Relaxed structures: BaSrZr2O6

Biaxial strain was applied to BaSrZr2O6 in the (001) plane. Positive strain is tensile. The atoms and the rest of the lattice relaxed, so that the only stress is the imposed one.

BaSrZr2O6 (P4/mmm), +1.2% biaxial strain in the (001) plane, relaxed in PBEsol (VASP):
{"group": "P4/mmm", "cell": {"a": 5.958, "c": 4.138}, "sites": [["Ba", "1c", 0.5, 0.5, 0], ["O", "2f", 0, 0.5, 0], ["O", "4k", 0.2471, 0.2471, 0.5], ["Sr", "1a", 0, 0, 0], ["Zr", "2e", 0, 0.5, 0.5]]}

BaSrZr2O6 (P4/mmm), +2.4% biaxial strain in the (001) plane, relaxed in PBEsol (VASP):
{"group": "P4/mmm", "cell": {"a": 6.028, "c": 4.117}, "sites": [["Ba", "1c", 0.5, 0.5, 0], ["O", "2f", 0, 0.5, 0], ["O", "4k", 0.2471, 0.2471, 0.5], ["Sr", "1a", 0, 0, 0], ["Zr", "2e", 0, 0.5, 0.5]]}

BaSrZr2O6 (P4/mmm), +3.6% biaxial strain in the (001) plane, relaxed in PBEsol (VASP):
{"group": "P4/mmm", "cell": {"a": 6.099, "c": 4.097}, "sites": [["Ba", "1c", 0.5, 0.5, 0], ["O", "2f", 0, 0.5, 0], ["O", "4k", 0.2472, 0.2472, 0.5], ["Sr", "1a", 0, 0, 0], ["Zr", "2e", 0, 0.5, 0.5]]}

BaSrZr2O6 (P4/mmm), +3.6% biaxial strain in the (001) plane, other dimensions held, relaxed in PBEsol (VASP):
{"group": "P4/mmm", "cell": {"a": 6.099, "c": 4.161}, "sites": [["Ba", "1c", 0.5, 0.5, 0], ["O", "2f", 0, 0.5, 0], ["O", "4k", 0.2474, 0.2474, 0.5], ["Sr", "1a", 0, 0, 0], ["Zr", "2e", 0, 0.5, 0.5]]}
